Relaxed structures: GaAlPAs

In GaAlPAs, every Al atom was replaced by B or In. Each began in the structure of GaAlPAs, and the atoms and the lattice relaxed within its symmetry.

GaAlPAs (Pmm2), relaxed in HSE06 (VASP):
{"group": "Pmm2", "cell": {"a": 3.94, "b": 3.94, "c": 5.569}, "sites": [["Al", "1a", 0, 0, 0.9914], ["As", "1c", 0.5, 0, 0.2493], ["Ga", "1d", 0.5, 0.5, 0.5084], ["P", "1b", 0, 0.5, 0.7509]]}

GaAlPAs (Pmm2), relaxed in WC (Quantum ESPRESSO):
{"group": "Pmm2", "cell": {"a": 3.934, "b": 3.936, "c": 5.557}, "sites": [["Al", "1a", 0, 0, 0.9909], ["As", "1c", 0.5, 0, 0.2499], ["Ga", "1d", 0.5, 0.5, 0.5089], ["P", "1b", 0, 0.5, 0.7504]]}

GaAlPAs (Pmm2), relaxed in SCAN (GPAW):
{"group": "Pmm2", "cell": {"a": 3.94, "b": 3.945, "c": 5.566}, "sites": [["Al", "1a", 0, 0, 0.0085], ["As", "1b", 0, 0.5, 0.7513], ["Ga", "1d", 0.5, 0.5, 0.4923], ["P", "1c", 0.5, 0, 0.2479]]}

GaBPAs (Pmm2), relaxed in HSE06 (VASP):
{"group": "Pmm2", "cell": {"a": 3.54, "b": 3.587, "c": 5.258}, "sites": [["As", "1b", 0, 0.5, 0.7896], ["B", "1a", 0, 0, 0.0095], ["Ga", "1d", 0.5, 0.5, 0.489], ["P", "1c", 0.5, 0, 0.2119]]}

GaBPAs (Pmm2), relaxed in PBEsol (VASP):
{"group": "Pmm2", "cell": {"a": 3.533, "b": 3.585, "c": 5.243}, "sites": [["As", "1b", 0, 0.5, 0.7899], ["B", "1a", 0, 0, 0.0102], ["Ga", "1d", 0.5, 0.5, 0.4883], ["P", "1c", 0.5, 0, 0.2116]]}

GaBPAs (Pmm2), relaxed in WC (Quantum ESPRESSO):
{"group": "Pmm2", "cell": {"a": 3.533, "b": 3.587, "c": 5.247}, "sites": [["As", "1b", 0, 0.5, 0.79], ["B", "1a", 0, 0, 0.0104], ["Ga", "1d", 0.5, 0.5, 0.4881], ["P", "1c", 0.5, 0, 0.2115]]}

GaBPAs (Pmm2), relaxed in SCAN (GPAW):
{"group": "Pmm2", "cell": {"a": 3.548, "b": 3.597, "c": 5.268}, "sites": [["As", "1b", 0, 0.5, 0.7897], ["B", "1a", 0, 0, 0.0094], ["Ga", "1d", 0.5, 0.5, 0.4899], ["P", "1c", 0.5, 0, 0.211]]}

GaInPAs (Pmm2), relaxed in HSE06 (VASP):
{"group": "Pmm2", "cell": {"a": 4.063, "b": 4.088, "c": 5.818}, "sites": [["As", "1c", 0.5, 0, 0.2703], ["Ga", "1d", 0.5, 0.5, 0.5076], ["In", "1a", 0, 0, 0.9912], ["P", "1b", 0, 0.5, 0.7309]]}

GaInPAs (Pmm2), relaxed in WC (Quantum ESPRESSO):
{"group": "Pmm2", "cell": {"a": 4.053, "b": 4.081, "c": 5.796}, "sites": [["As", "1c", 0.5, 0, 0.271], ["Ga", "1d", 0.5, 0.5, 0.5081], ["In", "1a", 0, 0, 0.9906], ["P", "1b", 0, 0.5, 0.7303]]}

GaInPAs (Pmm2), relaxed in SCAN (GPAW):
{"group": "Pmm2", "cell": {"a": 4.066, "b": 4.084, "c": 5.806}, "sites": [["As", "1c", 0.5, 0, 0.2695], ["Ga", "1d", 0.5, 0.5, 0.5071], ["In", "1a", 0, 0, 0.9917], ["P", "1b", 0, 0.5, 0.7318]]}
